Relaxed structures: MgPd9Cu2

In MgPd9Cu2, one Cu atom in 8 was replaced by Zn or Ag. All runs used one cell of 48 atoms, in which the atoms and the lattice relaxed.

MgPd9Cu2 (P4/mmm), relaxed in r2SCAN:
{"group": "P4/mmm", "cell": {"a": 3.868, "c": 11.602}, "sites": [["Cu", "2g", 0, 0, 0.3367], ["Mg", "1a", 0, 0, 0], ["Pd", "1c", 0.5, 0.5, 0], ["Pd", "2e", 0, 0.5, 0.5], ["Pd", "2h", 0.5, 0.5, 0.3364], ["Pd", "4i", 0, 0.5, 0.1727]]}

MgPd9Cu2 (P4/mmm), relaxed in PBEsol:
{"group": "P4/mmm", "cell": {"a": 3.841, "c": 11.519}, "sites": [["Cu", "2g", 0, 0, 0.3367], ["Mg", "1a", 0, 0, 0], ["Pd", "1c", 0.5, 0.5, 0], ["Pd", "2e", 0, 0.5, 0.5], ["Pd", "2h", 0.5, 0.5, 0.3365], ["Pd", "4i", 0, 0.5, 0.173]]}

MgPd9Cu2 (P4/mmm), relaxed in HSE06:
{"group": "P4/mmm", "cell": {"a": 3.873, "c": 11.667}, "sites": [["Cu", "2g", 0, 0, 0.3366], ["Mg", "1a", 0, 0, 0], ["Pd", "1c", 0.5, 0.5, 0], ["Pd", "2e", 0, 0.5, 0.5], ["Pd", "2h", 0.5, 0.5, 0.3369], ["Pd", "4i", 0, 0.5, 0.1725]]}

Zn substituting for Cu in MgPd9Cu2 (P4/mmm), 1 in 8, relaxed in r2SCAN:
{"group": "I4mm", "cell": {"a": 7.74, "c": 23.242}, "sites": [["Cu", "2a", 0, 0, 0.3316], ["Cu", "2a", 0, 0, 0.6684], ["Cu", "2a", 0, 0, 0.8317], ["Cu", "4b", 0, 0.5, 0.1684], ["Cu", "4b", 0, 0.5, 0.3319], ["Mg", "2a", 0, 0, 0], ["Mg", "2a", 0, 0, 0.4999], ["Mg", "4b", 0, 0.5, 0.4997], ["Pd", "8c", 0.2492, 0.2492, 0.6682], ["Pd", "8c", 0.2499, 0.2499, 0.832], ["Pd", "8c", 0.2499, 0.2499, 0.4998], ["Pd", "8d", 0, 0.2498, 0.7503], ["Pd", "8d", 0, 0.2498, 0.5861], ["Pd", "8d", 0, 0.2499, 0.4135], ["Pd", "8d", 0, 0.2499, 0.9137], ["Pd", "8d", 0, 0.2505, 0.0862], ["Pd", "8d", 0, 0.2506, 0.2502], ["Zn", "2a", 0, 0, 0.1686]]}

Zn substituting for Cu in MgPd9Cu2 (P4/mmm), 1 in 8, relaxed in PBEsol:
{"group": "I4mm", "cell": {"a": 7.688, "c": 23.06}, "sites": [["Cu", "2a", 0, 0, 0.3315], ["Cu", "2a", 0, 0, 0.6684], ["Cu", "2a", 0, 0, 0.8317], ["Cu", "4b", 0, 0.5, 0.1684], ["Cu", "4b", 0, 0.5, 0.3318], ["Mg", "2a", 0, 0, 0.0001], ["Mg", "2a", 0, 0, 0.4999], ["Mg", "4b", 0, 0.5, 0.4998], ["Pd", "8c", 0.2491, 0.2491, 0.6682], ["Pd", "8c", 0.2499, 0.2499, 0.8319], ["Pd", "8c", 0.2499, 0.2499, 0.4998], ["Pd", "8d", 0, 0.2497, 0.5863], ["Pd", "8d", 0, 0.2497, 0.7503], ["Pd", "8d", 0, 0.2499, 0.4134], ["Pd", "8d", 0, 0.2499, 0.9136], ["Pd", "8d", 0, 0.2507, 0.2502], ["Pd", "8d", 0, 0.2507, 0.0863], ["Zn", "2a", 0, 0, 0.1684]]}

Zn substituting for Cu in MgPd9Cu2 (P4/mmm), 1 in 8, relaxed in HSE06:
{"group": "I4mm", "cell": {"a": 7.75, "c": 23.362}, "sites": [["Cu", "2a", 0, 0, 0.3316], ["Cu", "2a", 0, 0, 0.6683], ["Cu", "2a", 0, 0, 0.8318], ["Cu", "4b", 0, 0.5, 0.1683], ["Cu", "4b", 0, 0.5, 0.3319], ["Mg", "2a", 0, 0, 0.4998], ["Mg", "2a", 0, 0, 0], ["Mg", "4b", 0, 0.5, 0.4997], ["Pd", "8c", 0.2493, 0.2493, 0.6685], ["Pd", "8c", 0.2497, 0.2497, 0.8318], ["Pd", "8c", 0.2499, 0.2499, 0.4997], ["Pd", "8d", 0, 0.2498, 0.5859], ["Pd", "8d", 0, 0.2498, 0.7503], ["Pd", "8d", 0, 0.2499, 0.4136], ["Pd", "8d", 0, 0.2499, 0.9138], ["Pd", "8d", 0, 0.2502, 0.0861], ["Pd", "8d", 0, 0.2503, 0.2502], ["Zn", "2a", 0, 0, 0.1687]]}

Ag substituting for Cu in MgPd9Cu2 (P4/mmm), 1 in 8, relaxed in r2SCAN:
{"group": "I4mm", "cell": {"a": 7.756, "c": 23.261}, "sites": [["Ag", "2a", 0, 0, 0.1683], ["Cu", "2a", 0, 0, 0.3314], ["Cu", "2a", 0, 0, 0.6683], ["Cu", "2a", 0, 0, 0.8323], ["Cu", "4b", 0, 0.5, 0.1683], ["Cu", "4b", 0, 0.5, 0.3326], ["Mg", "2a", 0, 0, 0.0004], ["Mg", "2a", 0, 0, 0.4994], ["Mg", "4b", 0, 0.5, 0.4991], ["Pd", "8c", 0.2461, 0.2461, 0.6682], ["Pd", "8c", 0.2493, 0.2493, 0.8324], ["Pd", "8c", 0.2494, 0.2494, 0.4994], ["Pd", "8d", 0, 0.2488, 0.5856], ["Pd", "8d", 0, 0.2489, 0.7507], ["Pd", "8d", 0, 0.2497, 0.9139], ["Pd", "8d", 0, 0.2498, 0.4134], ["Pd", "8d", 0, 0.2546, 0.2515], ["Pd", "8d", 0, 0.2547, 0.0848]]}

Ag substituting for Cu in MgPd9Cu2 (P4/mmm), 1 in 8, relaxed in PBEsol:
{"group": "I4mm", "cell": {"a": 7.7, "c": 23.101}, "sites": [["Ag", "2a", 0, 0, 0.1683], ["Cu", "2a", 0, 0, 0.3314], ["Cu", "2a", 0, 0, 0.6684], ["Cu", "2a", 0, 0, 0.8322], ["Cu", "4b", 0, 0.5, 0.1684], ["Cu", "4b", 0, 0.5, 0.3325], ["Mg", "2a", 0, 0, 0.0004], ["Mg", "2a", 0, 0, 0.4994], ["Mg", "4b", 0, 0.5, 0.4992], ["Pd", "8c", 0.2464, 0.2464, 0.6682], ["Pd", "8c", 0.2493, 0.2493, 0.8323], ["Pd", "8c", 0.2495, 0.2495, 0.4995], ["Pd", "8d", 0, 0.2489, 0.5859], ["Pd", "8d", 0, 0.2489, 0.7506], ["Pd", "8d", 0, 0.2497, 0.9137], ["Pd", "8d", 0, 0.2498, 0.4133], ["Pd", "8d", 0, 0.2543, 0.2514], ["Pd", "8d", 0, 0.2544, 0.0851]]}

Ag substituting for Cu in MgPd9Cu2 (P4/mmm), 1 in 8, relaxed in HSE06:
{"group": "I4mm", "cell": {"a": 7.765, "c": 23.39}, "sites": [["Ag", "2a", 0, 0, 0.1681], ["Cu", "2a", 0, 0, 0.3315], ["Cu", "2a", 0, 0, 0.6683], ["Cu", "2a", 0, 0, 0.8324], ["Cu", "4b", 0, 0.5, 0.1683], ["Cu", "4b", 0, 0.5, 0.3326], ["Mg", "2a", 0, 0, 0.0003], ["Mg", "2a", 0, 0, 0.4993], ["Mg", "4b", 0, 0.5, 0.4992], ["Pd", "8c", 0.2461, 0.2461, 0.6685], ["Pd", "8c", 0.2493, 0.2493, 0.8322], ["Pd", "8c", 0.2494, 0.2494, 0.4994], ["Pd", "8d", 0, 0.2487, 0.5855], ["Pd", "8d", 0, 0.2489, 0.7508], ["Pd", "8d", 0, 0.2498, 0.914], ["Pd", "8d", 0, 0.2499, 0.4135], ["Pd", "8d", 0, 0.2542, 0.2515], ["Pd", "8d", 0, 0.2543, 0.0847]]}
